Relaxed structures: Y2Cu2Ga

Films of Y2Cu2Ga with (010) faces were cut to different thicknesses. Each has the bulk's composition, and bare surfaces. Indices refer to the conventional cell of the ordered crystal (C2/c). The in-plane lattice was held at the bulk's, and all atoms relaxed.

The (010) surface of Y2Cu2Ga (C2/c), 5.4 Å film, relaxed in r2SCAN:
20
Lattice="7.7827 0.0068 0 -2.2124 9.1647 0 0 0 17.362" pbc="T T F"
Y 1.898 2.891 6.554
Y -0.219 6.277 6.554
Ga 1.946 0.002 6.773
Cu 7.507 0.857 7.01
Cu 1.954 8.318 7.01
Y 5.858 3.104 7.853
Y 3.604 6.071 7.853
Cu 3.58 1.202 8.266
Cu -1.901 7.966 8.266
Ga 5.837 0.005 8.642
Ga 0.839 4.584 8.72
Cu 3.096 3.387 9.096
Cu 6.365 5.788 9.096
Y 0.819 1.485 9.509
Y 0.86 7.683 9.509
Cu -0.831 3.732 10.352
Cu 2.51 5.436 10.352
Ga 4.731 4.587 10.589
Y 4.778 1.698 10.808
Y 4.683 7.477 10.808

The (010) surface of Y2Cu2Ga (C2/c), 5.4 Å film, relaxed in PBEsol:
20
Lattice="7.691 0 0 -2.1943 9.1074 0 0 0 17.362" pbc="T T F"
Y 1.863 2.894 6.584
Y -0.211 6.213 6.584
Ga 1.923 0 6.755
Cu 7.407 0.87 6.989
Cu 1.936 8.237 6.989
Y 5.782 3.084 7.889
Y 3.56 6.023 7.889
Cu 3.537 1.187 8.259
Cu -1.885 7.92 8.259
Ga 5.768 0 8.621
Ga 0.826 4.554 8.741
Cu 3.057 3.367 9.103
Cu 6.285 5.741 9.103
Y 0.811 1.469 9.473
Y 0.84 7.638 9.473
Cu -0.813 3.683 10.373
Cu 2.464 5.424 10.373
Ga 4.671 4.554 10.607
Y 4.731 1.659 10.778
Y 4.611 7.448 10.778

The (010) surface of Y2Cu2Ga (C2/c), 8.1 Å film, relaxed in r2SCAN:
30
Lattice="7.7827 0.0068 0 -2.2124 9.1647 0 0 0 20.072" pbc="T T F"
Ga 1.946 0.002 6.618
Y 1.904 3.02 6.612
Y -0.225 6.148 6.612
Cu 7.53 0.972 6.789
Cu 1.932 8.203 6.789
Cu 3.625 1.259 8.026
Y 5.874 3.194 8.027
Y 3.588 5.981 8.027
Cu 5.837 7.916 8.026
Ga 5.837 0.005 8.286
Ga 0.839 4.584 9.141
Cu 3.121 3.385 9.229
Cu 6.341 5.79 9.229
Y 0.811 1.41 9.307
Y 0.868 7.758 9.307
Y 4.702 1.414 10.765
Cu -0.77 3.382 10.843
Cu 2.449 5.786 10.843
Y 4.759 7.761 10.765
Ga 4.731 4.587 10.931
Ga 1.946 0.002 11.786
Cu -0.266 1.255 12.046
Y 1.983 3.19 12.045
Y -0.304 5.978 12.045
Cu 1.945 7.913 12.046
Cu 3.638 0.968 13.283
Cu -1.959 8.2 13.283
Ga 5.837 0.005 13.454
Y 5.795 3.023 13.46
Y 3.666 6.152 13.46

The (010) surface of Y2Cu2Ga (C2/c), 8.1 Å film, relaxed in PBEsol:
30
Lattice="7.691 0 0 -2.1943 9.1074 0 0 0 20.072" pbc="T T F"
Ga 1.923 0 6.627
Y 1.876 3.018 6.667
Y -0.225 6.089 6.667
Cu 7.436 0.991 6.806
Cu 1.906 8.116 6.806
Cu 3.583 1.244 8.042
Cu 5.76 7.864 8.042
Y 5.804 3.172 8.055
Y 3.538 5.936 8.055
Ga 5.768 0 8.305
Ga 0.826 4.554 9.145
Cu 3.086 3.36 9.248
Cu 6.256 5.747 9.248
Y 0.801 1.396 9.316
Y 0.851 7.712 9.316
Y 4.646 1.395 10.756
Cu -0.759 3.36 10.824
Cu 2.411 5.747 10.824
Y 4.696 7.712 10.756
Ga 4.671 4.554 10.927
Ga 1.923 0 11.767
Cu -0.263 1.244 12.03
Y 1.958 3.172 12.017
Y -0.307 5.936 12.017
Cu 1.914 7.864 12.03
Cu 3.591 0.991 13.266
Cu -1.939 8.116 13.266
Ga 5.768 0 13.446
Y 5.722 3.018 13.405
Y 3.621 6.089 13.405
